Computed properties of Mo2SnC (R3m)

Mo2SnC was modelled from Mo2GaC (R3m) by replacing Ga by Sn.

How was it computed?
r2SCAN: meta-GGA DFT (VASP), gave the structure
HSE06: hybrid DFT (VASP), at the r2SCAN geometry
PBEsol: plane-wave DFT (VASP), relaxed for itself
PET-OMAD-S: machine-learned potential, relaxed for itself

Computing times, on virtual CPUs of a shared Intel Xeon server
Method | k-points | One run
r2SCAN (VASP) | 15×15×15 | not given
r2SCAN (GPAW) | 15×15×15 | 16 min on 8 CPUs
PBEsol (VASP) | 15×15×15 | not given
MS2 (VASP) | 15×15×15 | not given
HSE06 (VASP) | 12×12×12 | not given
PET-OMAD-S | n/a | under 1 s on 1 CPU
One run is the wall time to compute the 4-atom cell from scratch, at fixed geometry with those k-points, plus any analysis of its bands, orbitals and charges, which differs between methods. HSE06 (VASP) takes its exact exchange from every second k-point along each axis.

The formation energy's elemental references include diamond-cubic C. The Fermi velocity is from interpolated bands, which at times puts it 10 to 20% too low. HSE06 tends to make a metal's bands too wide and its moments too large, so a GGA is often nearer to measurement. The density of states is a broadened average over interpolated bands, and can be 20% or more from the value at the Fermi level itself.

Where are the atoms?
The crystal is trigonal, R3m (No. 160, hexagonal axes), with a = 3.165 Å, c = 20.394 Å. Its sites are C 3a (0, 0, 0.6074); Sn 3a (0, 0, 0.4397); Mo 3a (0, 0, 0.9939), 3a (0, 0, 0.2193).

What does the calculation predict?
Property | r2SCAN | HSE06 | PBEsol | PET-OMAD-S
Formation energy (eV/atom) | 0.042 | n/a | −0.042 | −0.042
Volume per atom (Å³) | 14.74 | n/a | 14.44 | 14.43
Bulk modulus (GPa) | n/a | n/a | n/a | 169
Density of states at E_F (states/eV per atom) | 0.67 | 0.54 | 0.68 | n/a
Mean Fermi velocity (10⁵ m/s) | 4.1 | 4.9 | 4.1 | n/a

It has no band gap in r2SCAN, and the states at the Fermi level are mainly Mo d. It has none in HSE06 either. GAM in the program VASP disagrees on the formation energy, giving 0.187 eV/atom.

What is known of its stability?
At 0 K, PET-OMAD-S finds no imaginary vibration in a supercell of 16 atoms. In r2SCAN it is unstable against its elements.